Relaxed structures: UV2

In UV2, every U atom was replaced by La, Er or Lu. Each began in the structure of UV2, and the atoms and the lattice relaxed within its symmetry.

UV2 (P6/mmm), unstable to distortion according to a learned potential, relaxed in PBEsol (our DFT code):
{"group": "P6/mmm", "cell": {"a": 4.681, "c": 2.489}, "sites": [["U", "1a", 0, 0, 0], ["V", "2d", "1/3", "2/3", 0.5]]}

UV2 (P6/mmm), unstable to distortion according to a learned potential, relaxed in PBEsol+U (VASP):
{"group": "P6/mmm", "cell": {"a": 4.677, "c": 2.504}, "sites": [["U", "1a", 0, 0, 0], ["V", "2d", "1/3", "2/3", 0.5]]}

UV2 (P6/mmm), unstable to distortion according to a learned potential, relaxed in r2SCAN (VASP):
{"group": "P6/mmm", "cell": {"a": 4.715, "c": 2.558}, "sites": [["U", "1a", 0, 0, 0], ["V", "2d", "1/3", "2/3", 0.5]]}

UV2 (P6/mmm), unstable to distortion according to a learned potential, relaxed in MS-PBEl (VASP):
{"group": "P6/mmm", "cell": {"a": 4.676, "c": 2.551}, "sites": [["U", "1a", 0, 0, 0], ["V", "2d", "1/3", "2/3", 0.5]]}

UV2 (P6/mmm), unstable to distortion according to a learned potential, relaxed in HSE06 (our DFT code):
{"group": "P6/mmm", "cell": {"a": 4.762, "c": 2.483}, "sites": [["U", "1a", 0, 0, 0], ["V", "2d", "1/3", "2/3", 0.5]]}

LaV2 (P6/mmm), not the ground state, unstable to distortion according to a learned potential, relaxed in PBEsol (our DFT code) (doubtful):
{"group": "P6/mmm", "cell": {"a": 4.326, "c": 3.669}, "sites": [["La", "1a", 0, 0, 0], ["V", "2d", "1/3", "2/3", 0.5]]}

LaV2 (P6/mmm), not the ground state, unstable to distortion according to a learned potential, relaxed in PBEsol+U (VASP) (doubtful):
{"group": "P6/mmm", "cell": {"a": 4.328, "c": 3.668}, "sites": [["La", "1a", 0, 0, 0], ["V", "2d", "1/3", "2/3", 0.5]]}

LaV2 (P6/mmm), not the ground state, unstable to distortion according to a learned potential, relaxed in r2SCAN (VASP) (doubtful):
{"group": "P6/mmm", "cell": {"a": 4.411, "c": 3.703}, "sites": [["La", "1a", 0, 0, 0], ["V", "2d", "1/3", "2/3", 0.5]]}

LaV2 (P6/mmm), not the ground state, unstable to distortion according to a learned potential, relaxed in MS-PBEl (VASP) (doubtful):
{"group": "P6/mmm", "cell": {"a": 4.415, "c": 3.669}, "sites": [["La", "1a", 0, 0, 0], ["V", "2d", "1/3", "2/3", 0.5]]}

LaV2 (P6/mmm), not the ground state, unstable to distortion according to a learned potential, relaxed in HSE06 (our DFT code) (doubtful):
{"group": "P6/mmm", "cell": {"a": 4.292, "c": 4.025}, "sites": [["La", "1a", 0, 0, 0], ["V", "2d", "1/3", "2/3", 0.5]]}

ErV2 (P6/mmm), spin-polarized, unstable to distortion according to a learned potential, relaxed in r2SCAN (VASP):
{"group": "P6/mmm", "cell": {"a": 4.597, "c": 2.947}, "sites": [["Er", "1a", 0, 0, 0], ["V", "2d", "1/3", "2/3", 0.5]]}

ErV2 (P6/mmm), spin-polarized, unstable to distortion according to a learned potential, relaxed in MS-PBEl (VASP):
{"group": "P6/mmm", "cell": {"a": 4.614, "c": 2.928}, "sites": [["Er", "1a", 0, 0, 0], ["V", "2d", "1/3", "2/3", 0.5]]}

ErV2 (P6/mmm), spin-polarized, unstable to distortion according to a learned potential, relaxed in HSE06 (our DFT code):
{"group": "P6/mmm", "cell": {"a": 4.616, "c": 2.925}, "sites": [["Er", "1a", 0, 0, 0], ["V", "2d", "1/3", "2/3", 0.5]]}

LuV2 (P6/mmm), unstable to distortion according to a learned potential, relaxed in PBEsol+U (VASP):
{"group": "P6/mmm", "cell": {"a": 4.501, "c": 2.939}, "sites": [["Lu", "1a", 0, 0, 0], ["V", "2d", "1/3", "2/3", 0.5]]}

LuV2 (P6/mmm), unstable to distortion according to a learned potential, relaxed in r2SCAN (VASP):
{"group": "P6/mmm", "cell": {"a": 4.581, "c": 2.928}, "sites": [["Lu", "1a", 0, 0, 0], ["V", "2d", "1/3", "2/3", 0.5]]}

LuV2 (P6/mmm), unstable to distortion according to a learned potential, relaxed in MS-PBEl (VASP):
{"group": "P6/mmm", "cell": {"a": 4.586, "c": 2.927}, "sites": [["Lu", "1a", 0, 0, 0], ["V", "2d", "1/3", "2/3", 0.5]]}

LuV2 (P6/mmm), unstable to distortion according to a learned potential, relaxed in HSE06 (our DFT code):
{"group": "P6/mmm", "cell": {"a": 4.599, "c": 2.892}, "sites": [["Lu", "1a", 0, 0, 0], ["V", "2d", "1/3", "2/3", 0.5]]}

LuV2 (P6/mmm), held on the lattice of UV2, relaxed in PBEsol (our DFT code):
{"group": "P6/mmm", "cell": {"a": 4.681, "c": 2.489}, "sites": [["Lu", "1a", 0, 0, 0], ["V", "2d", "1/3", "2/3", 0.5]]}

LuV2 (P6/mmm), held on the lattice of UV2, relaxed in PBEsol+U (VASP):
{"group": "P6/mmm", "cell": {"a": 4.677, "c": 2.504}, "sites": [["Lu", "1a", 0, 0, 0], ["V", "2d", "1/3", "2/3", 0.5]]}

LuV2 (P6/mmm), held on the lattice of UV2, relaxed in r2SCAN (VASP):
{"group": "P6/mmm", "cell": {"a": 4.715, "c": 2.558}, "sites": [["Lu", "1a", 0, 0, 0], ["V", "2d", "1/3", "2/3", 0.5]]}

LuV2 (P6/mmm), held on the lattice of UV2, relaxed in MS-PBEl (VASP):
{"group": "P6/mmm", "cell": {"a": 4.676, "c": 2.551}, "sites": [["Lu", "1a", 0, 0, 0], ["V", "2d", "1/3", "2/3", 0.5]]}

LuV2 (P6/mmm), held on the lattice of UV2, relaxed in HSE06 (our DFT code):
{"group": "P6/mmm", "cell": {"a": 4.762, "c": 2.483}, "sites": [["Lu", "1a", 0, 0, 0], ["V", "2d", "1/3", "2/3", 0.5]]}
